Relaxed structures: NaFeSO4F

In NaFeSO4F, one O atom in 16 (site 4 of 4) was replaced by H, N or Se. All runs used one cell of 32 atoms, in which the atoms and the lattice relaxed.

NaFeSO4F (P-1), spin-polarized, relaxed in r2SCAN:
{"group": "P-1", "cell": {"a": 5.468, "b": 5.469, "c": 7.164, "alpha": 103.92, "beta": 103.94, "gamma": 105.37}, "sites": [["F", "2i", 0.0857, 0.9148, 0.2501], ["Fe", "1a", 0, 0, 0], ["Fe", "1b", 0, 0, 0.5], ["Na", "2i", 0.3382, 0.662, 0.2493], ["O", "2i", 0.1102, 0.6688, 0.8517], ["O", "2i", 0.2566, 0.4182, 0.5966], ["O", "2i", 0.3309, 0.8897, 0.6486], ["O", "2i", 0.4183, 0.2565, 0.0961], ["S", "2i", 0.3185, 0.6814, 0.7502]]}

NaFeSO4F (P-1), spin-polarized, relaxed in PBEsol:
{"group": "P-1", "cell": {"a": 5.462, "b": 5.462, "c": 7.181, "alpha": 104.06, "beta": 104.08, "gamma": 105.25}, "sites": [["F", "2i", 0.0838, 0.9166, 0.2501], ["Fe", "1a", 0, 0, 0], ["Fe", "1b", 0, 0, 0.5], ["Na", "2i", 0.3384, 0.6618, 0.2493], ["O", "2i", 0.1081, 0.6716, 0.853], ["O", "2i", 0.2535, 0.4168, 0.5966], ["O", "2i", 0.3281, 0.8917, 0.6473], ["O", "2i", 0.4168, 0.2534, 0.0961], ["S", "2i", 0.3168, 0.6831, 0.7501]]}

NaFeSO4F (P-1), spin-polarized, relaxed in r2SCAN+rVV10:
{"group": "P-1", "cell": {"a": 5.443, "b": 5.444, "c": 7.099, "alpha": 103.82, "beta": 103.83, "gamma": 105.65}, "sites": [["F", "2i", 0.0876, 0.9127, 0.2501], ["Fe", "1a", 0, 0, 0], ["Fe", "1b", 0, 0, 0.5], ["Na", "2i", 0.3395, 0.6607, 0.2492], ["O", "2i", 0.1068, 0.6666, 0.8509], ["O", "2i", 0.2569, 0.4188, 0.5938], ["O", "2i", 0.3332, 0.8929, 0.6493], ["O", "2i", 0.4189, 0.2568, 0.0933], ["S", "2i", 0.3182, 0.6817, 0.7501]]}

H substituting for O (site 4 of 4) in NaFeSO4F (P-1), 1 in 16, spin-polarized, relaxed in r2SCAN:
32
Lattice="-6.6195 0.1036 -0.0352 0.5368 -4.3723 6.5755 0.4018 4.3578 6.5743" pbc="T T T"
F -0.608 -0.696 1.619
O -3.341 -0.647 2.579
Fe -1.44 -0.027 3.28
O -6.069 0.846 3.887
O -1.062 -1.907 4.287
O -4.415 2.556 4.302
Na -5.252 -1.31 4.589
Na -2.007 2.959 4.667
F -2.135 0.749 4.93
S -5.445 1.687 4.941
S -2.082 -2.76 4.955
O -3.107 -1.906 5.608
O 0.146 2.429 5.645
O -4.818 0.788 5.935
O -1.444 -3.647 5.964
Fe 0.512 -4.262 6.575
Fe -2.812 0.022 6.603
H -4.815 4.102 6.909
O -0.884 -0.719 7.25
O -5.84 -2.334 7.578
O -2.431 1.806 7.675
Na -0.12 1.421 8.07
S -3.535 2.749 8.125
F -3.582 -0.755 8.212
S -0.251 -1.586 8.262
Na -3.628 -2.927 8.411
O -1.271 -2.445 8.931
O -4.561 1.921 8.911
O 0.379 -0.719 9.288
Fe -4.237 0.063 9.852
O -2.319 0.709 10.533
F -5.043 0.848 11.48

H substituting for O (site 4 of 4) in NaFeSO4F (P-1), 1 in 16, spin-polarized, relaxed in r2SCAN+rVV10:
32
Lattice="-6.5634 0.1115 -0.0494 0.5521 -4.3521 6.5288 0.4073 4.3453 6.5332" pbc="T T T"
F -0.587 -0.706 1.613
O -3.316 -0.648 2.58
Fe -1.417 -0.022 3.257
O -5.998 0.864 3.83
O -1.018 -1.89 4.266
O -4.348 2.563 4.282
Na -5.191 -1.284 4.542
Na -1.973 2.969 4.619
S -2.048 -2.743 4.917
F -2.107 0.775 4.89
S -5.388 1.694 4.903
O -3.081 -1.893 5.562
O 0.142 2.424 5.614
O -1.427 -3.634 5.934
O -4.776 0.787 5.9
Fe 0.53 -4.248 6.525
Fe -2.778 0.029 6.549
H -4.747 4.106 6.839
O -0.851 -0.706 7.178
O -5.759 -2.313 7.504
O -2.381 1.809 7.619
Na -0.112 1.411 8.029
S -3.489 2.752 8.059
S -0.232 -1.577 8.194
F -3.533 -0.763 8.15
Na -3.591 -2.922 8.367
O -1.258 -2.439 8.848
O -4.525 1.92 8.827
O 0.383 -0.716 9.237
Fe -4.181 0.075 9.773
O -2.265 0.724 10.435
F -4.986 0.876 11.381

N substituting for O (site 4 of 4) in NaFeSO4F (P-1), 1 in 16, spin-polarized, relaxed in r2SCAN:
32
Lattice="-6.593 -0.0292 0.0088 0.4053 -4.3545 6.614 0.4433 4.2685 6.5549" pbc="T T T"
F -0.831 -0.715 1.569
O -3.404 -0.771 2.74
Fe -1.487 -0.011 3.263
O -6.137 0.65 3.887
O -1.13 -1.954 4.189
O -4.443 2.346 4.19
Na -5.319 -1.449 4.698
S -2.1 -2.803 4.941
S -5.463 1.513 4.887
F -2.137 0.712 4.952
Na -2.36 2.905 5.361
O -3.113 -1.938 5.606
O 0.139 2.411 5.566
O -4.803 0.621 5.868
O -1.398 -3.618 5.955
Fe -2.86 -0.056 6.588
Fe -5.947 4.201 6.597
O -0.936 -0.733 7.236
N -4.236 3.587 7.167
O -5.875 -2.503 7.57
O -2.59 1.769 7.611
S -0.301 -1.625 8.234
F -3.618 -0.813 8.204
S -3.636 2.69 8.214
Na -3.617 -2.992 8.366
Na -0.347 1.357 8.367
O -1.328 -2.474 8.89
O -4.633 1.804 8.94
O 0.357 -0.762 9.24
Fe -4.291 -0.075 9.86
O -2.333 0.537 10.558
F -5.013 0.645 11.503

N substituting for O (site 4 of 4) in NaFeSO4F (P-1), 1 in 16, spin-polarized, relaxed in PBEsol:
32
Lattice="-6.6076 -0.0082 0.0191 0.4096 -4.346 6.607 0.4204 4.2721 6.5576" pbc="T T T"
F -0.822 -0.703 1.591
O -3.377 -0.748 2.728
Fe -1.488 -0.008 3.266
O -6.17 0.655 3.907
O -1.153 -1.917 4.194
O -4.477 2.381 4.189
Na -5.38 -1.439 4.775
F -2.162 0.712 4.943
S -5.492 1.537 4.902
S -2.128 -2.771 4.953
Na -2.377 2.919 5.348
O -3.148 -1.899 5.623
O 0.115 2.405 5.581
O -4.809 0.647 5.883
O -1.422 -3.591 5.966
Fe -2.875 -0.033 6.591
Fe -5.961 4.207 6.617
O -0.965 -0.724 7.23
N -4.274 3.593 7.175
O -5.883 -2.464 7.544
O -2.599 1.773 7.599
S -0.3 -1.62 8.22
F -3.622 -0.773 8.219
S -3.647 2.697 8.219
Na -3.602 -2.967 8.312
Na -0.345 1.37 8.343
O -1.318 -2.481 8.896
O -4.638 1.806 8.964
O 0.364 -0.743 9.226
Fe -4.321 -0.049 9.867
O -2.392 0.569 10.565
F -5.073 0.651 11.487

N substituting for O (site 4 of 4) in NaFeSO4F (P-1), 1 in 16, spin-polarized, relaxed in r2SCAN+rVV10:
32
Lattice="-6.5418 -0.0295 0.004 0.4066 -4.3439 6.5687 0.4449 4.2554 6.5084" pbc="T T T"
F -0.833 -0.723 1.551
O -3.388 -0.776 2.742
Fe -1.475 -0.013 3.238
O -6.077 0.65 3.833
O -1.103 -1.944 4.164
O -4.388 2.341 4.16
Na -5.274 -1.437 4.656
S -5.418 1.51 4.845
S -2.077 -2.795 4.907
F -2.114 0.72 4.916
Na -2.327 2.9 5.322
O 0.125 2.409 5.517
O -3.098 -1.936 5.564
O -4.774 0.617 5.836
O -1.383 -3.607 5.929
Fe -2.836 -0.058 6.54
Fe -5.9 4.194 6.541
N -4.185 3.575 7.099
O -0.915 -0.731 7.171
O -5.809 -2.5 7.521
O -2.551 1.754 7.566
F -3.588 -0.828 8.142
S -0.294 -1.622 8.18
S -3.603 2.677 8.154
Na -3.589 -2.996 8.317
Na -0.334 1.345 8.299
O -1.326 -2.47 8.826
O -4.608 1.79 8.867
O 0.352 -0.759 9.195
Fe -4.247 -0.076 9.788
O -2.295 0.529 10.469
F -4.965 0.657 11.417

Se substituting for O (site 4 of 4) in NaFeSO4F (P-1), 1 in 16, spin-polarized, relaxed in r2SCAN:
32
Lattice="-6.7357 0.0275 -0.097 0.5548 -4.4905 6.8288 0.5191 4.2892 6.6987" pbc="T T T"
F -0.818 -0.707 1.631
O -3.403 -0.88 2.925
Fe -1.425 -0.043 3.379
O -6.202 0.611 3.921
O -4.566 2.363 4.149
O -1.093 -1.992 4.204
Na -2.001 2.916 4.715
Na -5.351 -1.466 4.84
S -5.552 1.527 4.904
S -2.066 -2.82 4.978
F -2.114 0.683 5.094
O 0.163 2.367 5.64
O -3.051 -1.945 5.667
O -4.867 0.688 5.911
O -1.319 -3.633 5.953
Fe -2.788 -0.12 6.746
Fe 0.424 -4.411 6.792
Se -3.903 3.774 6.894
O -0.903 -0.84 7.546
O -5.984 -2.55 7.795
O -2.393 1.567 8.063
F -3.672 -0.85 8.349
Na -0.079 1.334 8.449
S -0.246 -1.704 8.55
S -3.412 2.524 8.556
Na -3.636 -2.99 8.864
O -4.584 1.781 9.114
O -1.257 -2.544 9.27
O 0.422 -0.822 9.545
Fe -4.286 -0.16 10.075
O -2.271 0.541 10.774
F -4.969 0.617 11.711

Se substituting for O (site 4 of 4) in NaFeSO4F (P-1), 1 in 16, spin-polarized, relaxed in PBEsol:
32
Lattice="-6.7654 0.0189 -0.0657 0.5201 -4.4671 6.8133 0.4959 4.2758 6.6887" pbc="T T T"
F -0.88 -0.687 1.646
O -3.413 -0.9 2.918
Fe -1.44 -0.067 3.387
O -6.274 0.623 3.969
O -4.609 2.376 4.173
O -1.109 -1.969 4.262
Na -2.072 2.893 4.769
Na -5.388 -1.45 4.868
S -5.608 1.55 4.94
S -2.093 -2.824 5.009
F -2.17 0.65 5.091
O 0.135 2.422 5.641
O -3.092 -1.954 5.712
O -1.36 -3.673 5.985
O -4.923 0.722 5.963
Fe 0.464 -4.381 6.775
Fe -2.815 -0.148 6.752
Se -4.042 3.837 6.898
O -0.963 -0.84 7.526
O -6.066 -2.572 7.767
O -2.446 1.554 7.988
F -3.711 -0.859 8.35
Na -0.11 1.349 8.406
S -0.283 -1.706 8.526
S -3.471 2.501 8.528
Na -3.61 -2.991 8.913
O -4.636 1.737 9.097
O -1.282 -2.539 9.281
O 0.425 -0.817 9.488
Fe -4.344 -0.154 10.058
O -2.321 0.542 10.763
F -5.088 0.635 11.631

Se substituting for O (site 4 of 4) in NaFeSO4F (P-1), 1 in 16, spin-polarized, relaxed in r2SCAN+rVV10:
32
Lattice="-6.6621 0.0192 -0.1019 0.5488 -4.4782 6.788 0.5242 4.2724 6.6545" pbc="T T T"
F -0.805 -0.726 1.62
O -3.377 -0.877 2.927
Fe -1.415 -0.044 3.353
O -6.12 0.603 3.876
O -4.487 2.347 4.127
O -1.069 -1.976 4.188
Na -1.96 2.912 4.652
Na -5.332 -1.472 4.83
S -5.481 1.512 4.87
S -2.048 -2.804 4.956
F -2.086 0.698 5.058
O -3.046 -1.932 5.629
O 0.154 2.358 5.606
O -1.307 -3.601 5.946
O -4.815 0.67 5.889
Fe -2.763 -0.113 6.697
Fe 0.421 -4.405 6.757
Se -3.824 3.735 6.833
O -0.867 -0.845 7.463
O -5.884 -2.56 7.75
O -2.338 1.542 8.036
F -3.629 -0.865 8.291
Na -0.037 1.311 8.323
S -0.235 -1.706 8.487
S -3.362 2.504 8.509
Na -3.617 -3 8.8
O -4.54 1.764 9.057
O -1.26 -2.547 9.185
O 0.409 -0.825 9.498
Fe -4.225 -0.167 10.01
O -2.233 0.53 10.706
F -4.904 0.608 11.64
